Relaxed structures: ZrPd5As

One point defect at a time was put into ZrPd5As: As-on-Pd antisite (12-fold site); Zr interstitial. The perfect cell has 28 atoms. Its lattice was held, and the atoms relaxed.

ZrPd5As (P4/mmm), relaxed in r2SCAN+rVV10:
{"group": "P4/mmm", "cell": {"a": 4.013, "c": 7.025}, "sites": [["As", "1d", 0.5, 0.5, 0.5], ["Pd", "1c", 0.5, 0.5, 0], ["Pd", "4i", 0, 0.5, 0.2825], ["Zr", "1a", 0, 0, 0]]}

A neutral As-on-Pd antisite (12-fold site) in ZrPd5As (P4/mmm), 28-atom cell, relaxed in r2SCAN:
{"group": "I4/mmm", "cell": {"a": 8.058, "c": 14.105}, "sites": [["As", "2a", 0, 0, 0], ["As", "4d", 0, 0.5, 0.25], ["As", "4e", 0, 0, 0.2506], ["Pd", "2b", 0, 0, 0.5], ["Pd", "4c", 0, 0.5, 0], ["Pd", "16n", 0, 0.2484, 0.3597], ["Pd", "16n", 0, 0.2548, 0.1445], ["Zr", "8h", 0.25, 0.25, 0.5]]}

A neutral As-on-Pd antisite (12-fold site) in ZrPd5As (P4/mmm), 28-atom cell, relaxed in PBEsol:
{"group": "I4/mmm", "cell": {"a": 8.001, "c": 13.981}, "sites": [["As", "2b", 0, 0, 0.5], ["As", "4d", 0, 0.5, 0.25], ["As", "4e", 0, 0, 0.2503], ["Pd", "2a", 0, 0, 0], ["Pd", "4c", 0, 0.5, 0], ["Pd", "16n", 0, 0.2483, 0.1409], ["Pd", "16n", 0, 0.2546, 0.3558], ["Zr", "8h", 0.2496, 0.2496, 0]]}

A neutral As-on-Pd antisite (12-fold site) in ZrPd5As (P4/mmm), 28-atom cell, relaxed in r2SCAN+rVV10:
{"group": "I4/mmm", "cell": {"a": 8.025, "c": 14.05}, "sites": [["As", "2b", 0, 0, 0.5], ["As", "4d", 0, 0.5, 0.25], ["As", "4e", 0, 0, 0.2495], ["Pd", "2a", 0, 0, 0], ["Pd", "4c", 0, 0.5, 0], ["Pd", "16n", 0, 0.2484, 0.1406], ["Pd", "16n", 0, 0.2547, 0.3555], ["Zr", "8h", 0.2498, 0.2498, 0]]}

A neutral Zr interstitial in ZrPd5As (P4/mmm), 28-atom cell, relaxed in r2SCAN:
{"group": "I4/mmm", "cell": {"a": 8.058, "c": 14.105}, "sites": [["As", "8h", 0.2466, 0.2466, 0], ["Pd", "8f", 0.25, 0.25, 0.25], ["Pd", "16n", 0, 0.249, 0.1097], ["Pd", "16n", 0, 0.2583, 0.384], ["Zr", "2b", 0, 0, 0.5], ["Zr", "4d", 0, 0.5, 0.25], ["Zr", "4e", 0, 0, 0.2448]]}

A neutral Zr interstitial in ZrPd5As (P4/mmm), 28-atom cell, relaxed in PBEsol:
{"group": "I4/mmm", "cell": {"a": 8.001, "c": 13.981}, "sites": [["As", "8h", 0.2458, 0.2458, 0], ["Pd", "8f", 0.25, 0.25, 0.25], ["Pd", "16n", 0, 0.2483, 0.1096], ["Pd", "16n", 0, 0.2596, 0.3853], ["Zr", "2b", 0, 0, 0.5], ["Zr", "4d", 0, 0.5, 0.25], ["Zr", "4e", 0, 0, 0.2461]]}

A neutral Zr interstitial in ZrPd5As (P4/mmm), 28-atom cell, relaxed in r2SCAN+rVV10:
{"group": "I4/mmm", "cell": {"a": 8.025, "c": 14.05}, "sites": [["As", "8h", 0.2462, 0.2462, 0], ["Pd", "8f", 0.25, 0.25, 0.25], ["Pd", "16n", 0, 0.2486, 0.1096], ["Pd", "16n", 0, 0.2591, 0.3846], ["Zr", "2b", 0, 0, 0.5], ["Zr", "4d", 0, 0.5, 0.25], ["Zr", "4e", 0, 0, 0.2454]]}
